Relaxed structures: BeZnSeTe

Biaxial strain was applied to BeZnSeTe in the (100) plane. Positive strain is tensile. Indices refer to the conventional cell of the ordered crystal (Pmm2). On the tetragonal axes of the simpler crystal in which Se and Te aren't told apart, (100) is of the type {100}. The atoms and the rest of the lattice relaxed, so that the only stress is the imposed one.

BeZnSeTe (Pmm2), +1.2% biaxial strain in the (100) plane, relaxed in PBE+D3(BJ) (VASP):
{"group": "Pmm2", "cell": {"a": 3.922, "b": 4.006, "c": 5.788}, "sites": [["Be", "1a", 0, 0, 0.9919], ["Se", "1c", 0.5, 0, 0.7456], ["Te", "1b", 0, 0.5, 0.2759], ["Zn", "1d", 0.5, 0.5, 0.9866]]}

BeZnSeTe (Pmm2), +2.4% biaxial strain in the (100) plane, relaxed in PBE+D3(BJ) (VASP):
{"group": "Pmm2", "cell": {"a": 3.913, "b": 4.053, "c": 5.857}, "sites": [["Be", "1a", 0, 0, 0.9927], ["Se", "1c", 0.5, 0, 0.7499], ["Te", "1b", 0, 0.5, 0.2723], ["Zn", "1d", 0.5, 0.5, 0.9851]]}

BeZnSeTe (Pmm2), +3.6% biaxial strain in the (100) plane, relaxed in PBE+D3(BJ) (VASP):
{"group": "Pmm2", "cell": {"a": 3.906, "b": 4.101, "c": 5.925}, "sites": [["Be", "1a", 0, 0, 0.9934], ["Se", "1c", 0.5, 0, 0.7543], ["Te", "1b", 0, 0.5, 0.2686], ["Zn", "1d", 0.5, 0.5, 0.9837]]}

BeZnSeTe (Pmm2), +3.6% biaxial strain in the (100) plane, other dimensions held, relaxed in PBE+D3(BJ) (VASP):
{"group": "Pmm2", "cell": {"a": 3.932, "b": 4.101, "c": 5.925}, "sites": [["Be", "1a", 0, 0, 0.9931], ["Se", "1c", 0.5, 0, 0.7548], ["Te", "1b", 0, 0.5, 0.2677], ["Zn", "1d", 0.5, 0.5, 0.9844]]}
